Relaxed structures: In2AsBi

One point defect at a time was put into In2AsBi: In-on-As antisite; In vacancy. The perfect cell has 32 atoms. Its lattice was held, and the atoms relaxed.

A neutral In-on-As antisite in In2AsBi (P-4m2), 32-atom cell, relaxed in r2SCAN:
{"group": "I-42m", "cell": {"a": 12.841, "c": 12.911}, "sites": [["As", "2a", 0, 0, 0], ["As", "4c", 0, 0.5, 0], ["As", "8i", 0.2391, 0.2391, 0.0032], ["Bi", "16j", 0.0024, 0.2483, 0.2556], ["In", "2b", 0, 0, 0.5], ["In", "8i", 0.1201, 0.1201, 0.8812], ["In", "8i", 0.1371, 0.1371, 0.3978], ["In", "16j", 0.1224, 0.374, 0.1143]]}

A neutral In-on-As antisite in In2AsBi (P-4m2), 32-atom cell, relaxed in PBEsol:
{"group": "I-42m", "cell": {"a": 12.787, "c": 12.841}, "sites": [["As", "2a", 0, 0, 0], ["As", "4c", 0, 0.5, 0], ["As", "8i", 0.2385, 0.2385, 0.0038], ["Bi", "16j", 0.0027, 0.2479, 0.2561], ["In", "2b", 0, 0, 0.5], ["In", "8i", 0.12, 0.12, 0.8809], ["In", "8i", 0.1374, 0.1374, 0.399], ["In", "16j", 0.1222, 0.3741, 0.1145]]}

A neutral In vacancy in In2AsBi (P-4m2), 32-atom cell, relaxed in r2SCAN:
{"group": "Fmm2", "cell": {"a": 18.16, "b": 18.16, "c": 12.911}, "sites": [["As", "8d", 0.1182, 0, 0.8898], ["As", "8d", 0.1236, 0, 0.3767], ["As", "16e", 0.1246, 0.249, 0.8724], ["Bi", "8c", 0, 0.0943, 0.107], ["Bi", "8c", 0, 0.1311, 0.628], ["Bi", "16e", 0.2484, 0.1234, 0.126], ["In", "4a", 0, 0, 0.4931], ["In", "8b", 0.25, 0.25, 0.4883], ["In", "8c", 0, 0.2402, 0.9874], ["In", "8d", 0.2488, 0, 0.9813], ["In", "16e", 0.1173, 0.1236, 0.259], ["In", "16e", 0.1267, 0.1188, 0.768]]}

A neutral In vacancy in In2AsBi (P-4m2), 32-atom cell, relaxed in PBEsol:
{"group": "Fmm2", "cell": {"a": 18.083, "b": 18.083, "c": 12.841}, "sites": [["As", "8d", 0.116, 0, 0.8953], ["As", "8d", 0.123, 0, 0.3737], ["As", "16e", 0.1241, 0.2495, 0.8728], ["Bi", "8c", 0, 0.0932, 0.0993], ["Bi", "8c", 0, 0.1298, 0.6285], ["Bi", "16e", 0.2488, 0.1229, 0.1269], ["In", "4a", 0, 0, 0.4919], ["In", "8b", 0.25, 0.25, 0.4882], ["In", "8c", 0, 0.2406, 0.9901], ["In", "8d", 0.2497, 0, 0.9803], ["In", "16e", 0.1148, 0.1245, 0.2566], ["In", "16e", 0.1261, 0.1184, 0.7709]]}
